Relaxed structures: WN

Biaxial strain was applied to WN in the (0001) plane. Positive strain is tensile. The atoms and the rest of the lattice relaxed, so that the only stress is the imposed one.

WN (P63mc), +1.5% biaxial strain in the (0001) plane, relaxed in PBEsol (Quantum ESPRESSO):
{"group": "P6_3mc", "cell": {"a": 2.93, "c": 6.343}, "sites": [["N", "2b", "1/3", "2/3", 0.0312], ["W", "2b", "1/3", "2/3", 0.3438]]}

WN (P63mc), +3% biaxial strain in the (0001) plane, relaxed in PBEsol (Quantum ESPRESSO):
{"group": "P6_3mc", "cell": {"a": 2.973, "c": 6.273}, "sites": [["N", "2b", "1/3", "2/3", 0.03], ["W", "2b", "1/3", "2/3", 0.345]]}

WN (P63mc), +4.5% biaxial strain in the (0001) plane, relaxed in PBEsol (Quantum ESPRESSO):
{"group": "P6_3mc", "cell": {"a": 3.016, "c": 6.19}, "sites": [["N", "2b", "1/3", "2/3", 0.0283], ["W", "2b", "1/3", "2/3", 0.3467]]}

WN (P63mc), +4.5% biaxial strain in the (0001) plane, other dimensions held, relaxed in PBEsol (Quantum ESPRESSO):
{"group": "P6_3mc", "cell": {"a": 3.016, "c": 6.412}, "sites": [["N", "2b", "1/3", "2/3", 0.0298], ["W", "2b", "1/3", "2/3", 0.3452]]}
